Computed properties of Nb8CN7 (Pm)

Nb8CN7 was modelled from Ta8CN7 (Pm; itself made from TaN by substitution) by replacing Ta by Nb.

We optimised the atoms and lattice with plane-wave PBEsol in VASP, keeping the symmetry. For comparison we relaxed it with the machine-learned potential MACE-MPA-0 and r2SCAN (VASP).

Computing times, on virtual CPUs of a shared server
Method | k-points | One run
PBEsol (VASP) | 5×5×5 | 2.4 min on 4 CPUs
r2SCAN (VASP) | 5×5×5 | 3.7 min on 6 CPUs
MACE-MPA-0 | n/a | under 1 s on 1 CPU
One run is the wall time to compute the 16-atom cell from scratch, at fixed geometry with those k-points, plus any analysis of its bands, orbitals and charges, which differs between methods.

The density of states is a broadened average over interpolated bands, and can be 20% or more from the value at the Fermi level itself. The formation energy's elemental references include diamond-cubic C.

The crystal is monoclinic (Pm). Its primitive cell in POSCAR format:
Nb8CN7
1.0
5.962 0 0.0212
0 6.3644 0
-0.03 0 5.4555
C N Nb
1 7 8
Direct
0.6427 0 0.1736
0.6403 0.7432 0.6707
0.1491 0 0.8245
0.6403 0.2568 0.6707
0.1359 0.5 0.831
0.1418 0.2528 0.3304
0.638 0.5 0.1696
0.1418 0.7472 0.3304
0.9719 0.7521 0.6656
0.4816 0 0.8287
0.9719 0.2479 0.6656
0.4671 0.5 0.8369
0.9813 0 0.1623
0.4737 0.2522 0.3362
0.9687 0.5 0.1675
0.4737 0.7478 0.3362

Property | Method and value
Formation energy (eV/atom) | PBEsol gives −0.811, MACE-MPA-0 gives −0.682
Volume per atom (Å³) | PBEsol gives 12.94, MACE-MPA-0 gives 13.00, r2SCAN gives 13.21
Density of states within 0.4 eV of E_F (states/eV per atom) | PBEsol gives 0.36, r2SCAN gives 0.32

It has no band gap in PBEsol, and the states at the Fermi level are mainly Nb d.

At 0 K, MACE-MPA-0 finds it unstable, with imaginary vibration at the zone centre (down to 37i cm⁻¹).